Relaxed structures: Li6FeNiN4

One point defect at a time was put into Li6FeNiN4: Li vacancy (next to 4 N); H interstitial. The perfect cell has 24 atoms. Its lattice was held, and the atoms relaxed.

Li6FeNiN4 (I222), spin-polarized, relaxed in LDA (VASP):
{"group": "I222", "cell": {"a": 4.647, "b": 4.683, "c": 9.255}, "sites": [["Fe", "2d", 0, 0.5, 0], ["Li", "2a", 0, 0, 0], ["Li", "2b", 0, 0.5, 0.5], ["Li", "4i", 0, 0, 0.2462], ["Li", "4j", 0, 0.5, 0.2602], ["N", "8k", 0.2318, 0.2779, 0.8852], ["Ni", "2c", 0, 0, 0.5]]}

A neutral Li vacancy (next to 4 N) in Li6FeNiN4 (I222), 24-atom cell, spin-polarized, relaxed in LDA (VASP):
23
Lattice="-5.1858 -2.3234 0.0498 -3.1115 2.3234 -4.149 2.0744 -4.6469 -4.1988" pbc="T T T"
Li -4.05 -3.463 -7.207
Li -2.092 -1.162 -6.257
Li -2.067 -3.831 -6.249
N -3.666 -4.712 -5.518
N -3.622 -0.095 -5.521
Li -0.099 -3.465 -5.278
Li -5.267 -3.485 -5.214
Li -5.29 -1.181 -5.219
N -1.719 -2.235 -4.596
N -6.864 0.073 -4.474
Fe -3.085 -5.812 -4.198
Ni -3.138 -3.485 -4.162
Fe -3.134 -1.158 -4.099
Ni -3.085 1.162 -4.136
N 0.675 -4.552 -3.771
N -4.536 -2.258 -3.758
Li -1.019 -3.485 -3.115
Li -0.924 -1.184 -3.086
Li -5.994 -1.162 -2.961
N -2.621 -4.735 -2.771
N -2.538 -0.073 -2.783
Li -4.145 -3.14 -2.043
Li -2.246 -1.162 -1.11

A neutral H interstitial in Li6FeNiN4 (I222), 24-atom cell, spin-polarized, relaxed in LDA (VASP):
25
Lattice="-5.1858 -2.3234 0.0498 -3.1115 2.3234 -4.149 2.0744 -4.6469 -4.1988" pbc="T T T"
Li -4.07 -3.455 -7.328
N -5.719 -2.468 -6.835
H -4.697 -4.794 -6.214
Li -2.012 -1.218 -6.169
Li -2.236 -3.534 -6.14
N -3.75 -4.809 -5.76
N -3.62 -0.11 -5.519
Li -5.25 -1.228 -5.256
Li -0.21 -3.641 -5.194
Li -5.132 -3.493 -5.052
N -1.667 -2.269 -4.525
Fe -3.17 -5.831 -4.124
Fe -3.127 -1.175 -4.128
Ni -3.194 1.105 -4.059
Ni -3.008 -3.383 -3.845
N 0.616 -4.594 -3.676
N -4.519 -2.288 -3.627
Li -6.187 -1.302 -3.201
Li -0.899 -3.503 -3.015
Li -0.99 -1.22 -3.007
N -2.668 -0.12 -2.698
Li -4.231 -1.196 -2.055
Li -4.211 -3.527 -1.927
Li -2.159 -1.252 -1.043
N -3.835 -2.265 -0.392
